Relaxed structures: SnPb2Ge3

A uniaxial stress strained SnPb2Ge3 along [100]. Positive strain is tensile. Indices refer to the conventional cell of the ordered crystal (I-4m2). On the cubic axes of the simpler crystal in which Pb and Sn aren't told apart, [100] is of the type <110>. The atoms and the rest of the lattice relaxed, so that the only stress is the imposed one.

SnPb2Ge3 (I-4m2), +1.5% uniaxial strain along [100], relaxed in PBEsol (VASP):
{"group": "Imm2", "cell": {"a": 4.413, "b": 4.481, "c": 18.663}, "sites": [["Ge", "2a", 0, 0, 0.0804], ["Ge", "2a", 0, 0, 0.4206], ["Ge", "2a", 0, 0, 0.7505], ["Pb", "2b", 0, 0.5, 0.1646], ["Pb", "2b", 0, 0.5, 0.8344], ["Sn", "2b", 0, 0.5, 0.4996]]}

SnPb2Ge3 (I-4m2), +3% uniaxial strain along [100], relaxed in PBEsol (VASP):
{"group": "Imm2", "cell": {"a": 4.412, "b": 4.547, "c": 18.508}, "sites": [["Ge", "2a", 0, 0, 0.0808], ["Ge", "2a", 0, 0, 0.421], ["Ge", "2a", 0, 0, 0.7509], ["Pb", "2b", 0, 0.5, 0.1642], ["Pb", "2b", 0, 0.5, 0.8339], ["Sn", "2b", 0, 0.5, 0.4992]]}

SnPb2Ge3 (I-4m2), +4.5% uniaxial strain along [100], relaxed in PBEsol (VASP):
{"group": "Imm2", "cell": {"a": 4.411, "b": 4.613, "c": 18.352}, "sites": [["Ge", "2a", 0, 0, 0.0813], ["Ge", "2a", 0, 0, 0.4214], ["Ge", "2a", 0, 0, 0.7514], ["Pb", "2b", 0, 0.5, 0.1637], ["Pb", "2b", 0, 0.5, 0.8335], ["Sn", "2b", 0, 0.5, 0.4988]]}

SnPb2Ge3 (I-4m2), +4.5% uniaxial strain along [100], other dimensions held, relaxed in PBEsol (VASP):
{"group": "Imm2", "cell": {"a": 4.414, "b": 4.613, "c": 18.815}, "sites": [["Ge", "2a", 0, 0, 0.0811], ["Ge", "2a", 0, 0, 0.4214], ["Ge", "2a", 0, 0, 0.7512], ["Pb", "2b", 0, 0.5, 0.1638], ["Pb", "2b", 0, 0.5, 0.8336], ["Sn", "2b", 0, 0.5, 0.4989]]}
